Relaxed structures: KO4I

Films of KO4I with (001) faces were cut to different thicknesses. Each has the bulk's composition, and bare surfaces. The in-plane lattice was held at the bulk's, and all atoms relaxed.

The (001) surface of KO4I (I41/a), 6.5 Å film, relaxed in PBE (VASP):
12
Lattice="5.8643 0 0 0 5.8643 0 0 0 18.2534" pbc="T T F"
O 1.236 2.115 6.507
O 4.628 3.749 6.507
K 2.932 0 7.536
I 0 2.932 7.517
O 5.052 1.656 8.507
O 0.812 4.209 8.507
O 2.12 1.656 9.747
O 3.744 4.209 9.747
K 0 0 10.717
I 2.932 2.932 10.736
O 4.168 2.115 11.747
O 1.696 3.749 11.747

The (001) surface of KO4I (I41/a), 9.7 Å film, relaxed in PBE (VASP):
18
Lattice="5.8643 0 0 0 5.8643 0 0 0 21.4963" pbc="T T F"
O 1.238 2.115 6.492
O 4.626 3.749 6.492
K 2.932 0 7.532
I 0 2.932 7.501
O 5.058 1.661 8.5
O 0.807 4.203 8.5
O 2.177 1.639 9.75
O 3.687 4.225 9.75
K 0 0 10.748
I 2.932 2.932 10.748
O 4.225 2.177 11.746
O 1.639 3.687 11.746
O 1.661 0.807 12.996
O 4.203 5.058 12.996
I 2.932 0 13.995
K 0 2.932 13.965
O 3.749 1.238 15.004
O 2.115 4.626 15.004

The (001) surface of KO4I (I41/a), 13.0 Å film, relaxed in PBE (VASP):
24
Lattice="5.8643 0 0 0 5.8643 0 0 0 24.7392" pbc="T T F"
O 1.235 2.112 6.49
O 4.629 3.752 6.49
K 2.932 0 7.525
I 0 2.932 7.499
O 5.056 1.663 8.499
O 0.809 4.201 8.499
O 2.179 1.636 9.74
O 3.685 4.228 9.74
K 0 0 10.744
I 2.932 2.932 10.736
O 4.222 2.185 11.742
O 1.643 3.679 11.742
O 1.643 0.747 12.997
O 4.222 5.117 12.997
I 2.932 0 14.003
K 0 2.932 13.995
O 3.685 1.296 15
O 2.179 4.568 15
O 0.809 1.269 16.24
O 5.056 4.595 16.24
I 0 0 17.24
K 2.932 2.932 17.214
O 4.629 0.82 18.25
O 1.235 5.044 18.25
